Crystal record: BaMoSbO6 (P312)

The starting structure is a calculated one from the Alexandria database (agm005081769).

Structure relaxed by r2SCAN in the program VASP. Relaxed separately: PBEsol (Quantum ESPRESSO) and the machine-learned potential PET-OMat-S.

Computing times, on virtual CPUs of a shared Intel Xeon server
Method | k-points | One run
r2SCAN (VASP) | 7×7×6 | not given
r2SCAN (GPAW) | 7×7×6 | 5 min on 8 CPUs
PBEsol (Quantum ESPRESSO) | 7×7×6 | not given
MN12-L (VASP) | 7×7×6 | not given
LAK (VASP) | 7×7×6 | not given
PET-OMat-S | n/a | under 1 s on 1 CPU
PBEsol+DMFT (w2dynamics) | 8×8×8 | not given
One run is the wall time to compute the 9-atom cell from scratch, at fixed geometry with those k-points, plus any analysis of its bands, orbitals and charges, which differs between methods. DMFT's k-points and times are for primitive cells, which can have fewer atoms, and one run covers its bands and all the iterations of its loop.

The density of states is a broadened average over interpolated bands, and can be 20% or more from the value at the Fermi level itself.

data_BaMoSbO6
_symmetry_space_group_name_H-M 'P312'
_symmetry_Int_Tables_number 149
_cell_length_a 5.378
_cell_length_b 5.378
_cell_length_c 5.625
_cell_angle_alpha 90
_cell_angle_beta 90
_cell_angle_gamma 120
loop_
_atom_site_label
_atom_site_fract_x
_atom_site_fract_y
_atom_site_fract_z
O1 0.0073 0.6024 0.3007
Mo1 0.3333 0.6667 0.5
Sb1 0.6667 0.3333 0.5
Ba1 0 0 0

Property | Method and value
Formation energy (eV/atom) | r2SCAN gives −2.262, PBEsol gives −2.074
Volume per atom (Å³) | r2SCAN gives 15.65, PBEsol gives 15.56, PET-OMat-S gives 16.29
Bulk modulus (GPa) | PET-OMat-S gives 84
Density of states at E_F (states/eV per atom) | r2SCAN gives 0.29, PBEsol gives 0.28

It has no band gap in r2SCAN, and the states at the Fermi level are mainly Mo d. The hybrid HSE06 in the program VASP has no result, as it failed a test of convergence. Dynamical mean-field theory (PBEsol+DMFT in w2dynamics; U = 3.7 eV and J = 0.53 eV on Mo d; a static U of 8 eV on O p and 2 eV on Sb p) describes the paramagnet at 600 K. Such results depend on U and J, and some true Mott insulators stay metals. The paramagnet is a bad metal, in which d electrons of Mo scatter too strongly to form quasiparticles, so it has no mass enhancement. It has no large unscreened d moment.

At 0 K, PET-OMat-S finds no imaginary vibration in a supercell of 72 atoms.